Relaxed structures: YPdAs2

Films of YPdAs2 were cut with (100) or (101) faces. Each has the bulk's composition, and bare surfaces. Indices refer to the conventional cell of the ordered crystal (P4/nmm). The in-plane lattice was held at the bulk's, and all atoms relaxed.

YPdAs2 (P4/nmm), relaxed in r2SCAN:
{"group": "P4/nmm", "origin": 2, "cell": {"a": 4.035, "c": 9.643}, "sites": [["As", "2b", 0.25, 0.75, 0.5], ["As", "2c", 0.25, 0.25, 0.164], ["Pd", "2a", 0.25, 0.75, 0], ["Y", "2c", 0.25, 0.25, 0.7329]]}

YPdAs2 (P4/nmm), relaxed in r2SCAN+D3(BJ):
{"group": "P4/nmm", "origin": 2, "cell": {"a": 4.008, "c": 9.577}, "sites": [["As", "2b", 0.25, 0.75, 0.5], ["As", "2c", 0.25, 0.25, 0.1661], ["Pd", "2a", 0.25, 0.75, 0], ["Y", "2c", 0.25, 0.25, 0.7333]]}

The (100) surface of YPdAs2 (P4/nmm), 12.0 Å film, relaxed in r2SCAN:
24
Lattice="4.0353 0 0 0 9.6435 0 0 0 22.9979" pbc="T T F"
As 0 0.859 5.849
As 2.018 4.758 6.624
Pd 2.018 9.555 6.566
Y 0 7.219 6.705
As 0 4.844 8.244
Pd 0 0.259 8.38
Y 2.018 2.516 8.539
As 2.018 8 8.518
As 0 1.636 10.503
Y 0 7.154 10.527
Pd 2.018 9.593 10.458
As 2.018 4.812 10.678
As 0 4.831 12.32
Pd 0 0.051 12.54
Y 2.018 2.49 12.471
As 2.018 8.007 12.495
As 0 1.644 14.479
Y 0 7.127 14.459
Pd 2.018 9.385 14.618
As 2.018 4.8 14.754
Y 2.018 2.424 16.292
Pd 0 0.088 16.432
As 0 4.886 16.374
As 2.018 8.784 17.149

The (100) surface of YPdAs2 (P4/nmm), 12.0 Å film, relaxed in PBEsol:
24
Lattice="3.9992 0 0 0 9.4614 0 0 0 22.9979" pbc="T T F"
As 0 1.252 6.186
Pd 2 0.031 6.64
As 2 4.746 6.7
Y 0 7.059 6.711
As 0 4.769 8.39
Pd 0 0.048 8.491
Y 2 2.467 8.514
As 2 7.855 8.518
As 0 1.649 10.494
Pd 2 9.428 10.503
As 2 4.734 10.606
Y 0 6.996 10.551
Y 2 2.465 12.447
As 0 4.728 12.392
Pd 0 0.033 12.494
As 2 7.812 12.504
As 0 1.607 14.48
Y 0 6.995 14.484
Pd 2 9.414 14.507
As 2 4.692 14.608
Y 2 2.403 16.287
As 0 4.715 16.298
Pd 0 9.43 16.358
As 2 8.21 16.812

The (100) surface of YPdAs2 (P4/nmm), 12.0 Å film, relaxed in r2SCAN+D3(BJ):
24
Lattice="4.0078 0 0 0 9.577 0 0 0 22.9979" pbc="T T F"
As 0 1.114 6.038
As 2.004 4.756 6.644
Pd 2.004 9.572 6.595
Y 0 7.173 6.699
As 0 4.829 8.28
Pd 0 0.128 8.446
Y 2.004 2.494 8.523
As 2.004 7.969 8.51
As 0 1.662 10.494
Y 0 7.096 10.542
Pd 2.004 9.535 10.488
As 2.004 4.784 10.662
As 0 4.793 12.336
Pd 0 0.042 12.51
Y 2.004 2.481 12.456
As 2.004 7.915 12.503
As 0 1.608 14.488
Y 0 7.083 14.474
Pd 2.004 9.449 14.552
As 2.004 4.748 14.718
Y 2.004 2.404 16.299
Pd 0 0.005 16.403
As 0 4.821 16.354
As 2.004 8.463 16.959

The (101) surface of YPdAs2 (P4/nmm), 11.1 Å film, relaxed in r2SCAN:
24
Lattice="10.4537 0 0 0 4.0353 0 0 0 23.4515" pbc="T T F"
As 8.572 0 6.364
As 4.194 0 7.142
Pd 9.548 2.018 7.199
Y 6.598 2.018 8.047
Y 1.482 0 8.246
As 3.743 2.018 8.672
Pd 8.878 0 8.936
As 10.349 2.018 9.551
As 6.515 0 10.1
Pd 8.159 2.018 10.846
As 2.73 0 10.97
Y 5.03 2.018 11.561
Y 10.331 0 11.891
As 2.177 2.018 12.482
Pd 7.203 0 12.605
As 8.847 2.018 13.352
As 5.012 0 13.9
Pd 6.483 2.018 14.515
As 1.165 0 14.779
Y 3.426 2.018 15.205
Y 8.763 0 15.404
Pd 5.813 0 16.253
As 0.714 2.018 16.309
As 6.789 2.018 17.088

The (101) surface of YPdAs2 (P4/nmm), 11.1 Å film, relaxed in PBEsol:
24
Lattice="10.2718 0 0 0 3.9992 0 0 0 23.4515" pbc="T T F"
As 8.465 0 6.368
As 4.199 0 7.257
Pd 9.42 2 7.255
Y 6.513 2 8.071
Y 1.469 0 8.24
As 3.671 2 8.797
Pd 8.734 0 8.964
As 10.217 2 9.613
As 6.407 0 10.144
Pd 7.973 2 10.816
As 2.714 0 10.94
Y 4.924 2 11.61
Y 10.17 0 11.841
As 2.108 2 12.511
Pd 7.122 0 12.636
As 8.688 2 13.307
As 4.877 0 13.838
Pd 6.36 2 14.487
As 1.151 0 14.655
Y 3.353 2 15.212
Y 8.582 0 15.38
Pd 5.674 0 16.197
As 0.624 2 16.194
As 6.629 2 17.084

The (101) surface of YPdAs2 (P4/nmm), 11.1 Å film, relaxed in r2SCAN+D3(BJ):
24
Lattice="10.3817 0 0 0 4.0078 0 0 0 23.4515" pbc="T T F"
As 8.519 0 6.37
As 4.182 0 7.159
Pd 9.501 2.004 7.224
Y 6.559 2.004 8.046
Y 1.473 0 8.246
As 3.716 2.004 8.696
Pd 8.821 0 8.959
As 10.297 2.004 9.582
As 6.464 0 10.104
Pd 8.087 2.004 10.846
As 2.718 0 10.964
Y 4.989 2.004 11.565
Y 10.267 0 11.887
As 2.156 2.004 12.488
Pd 7.169 0 12.605
As 8.791 2.004 13.348
As 4.958 0 13.869
Pd 6.434 2.004 14.493
As 1.158 0 14.755
Y 3.401 2.004 15.205
Y 8.696 0 15.405
Pd 5.754 0 16.227
As 0.692 2.004 16.293
As 6.736 2.004 17.082
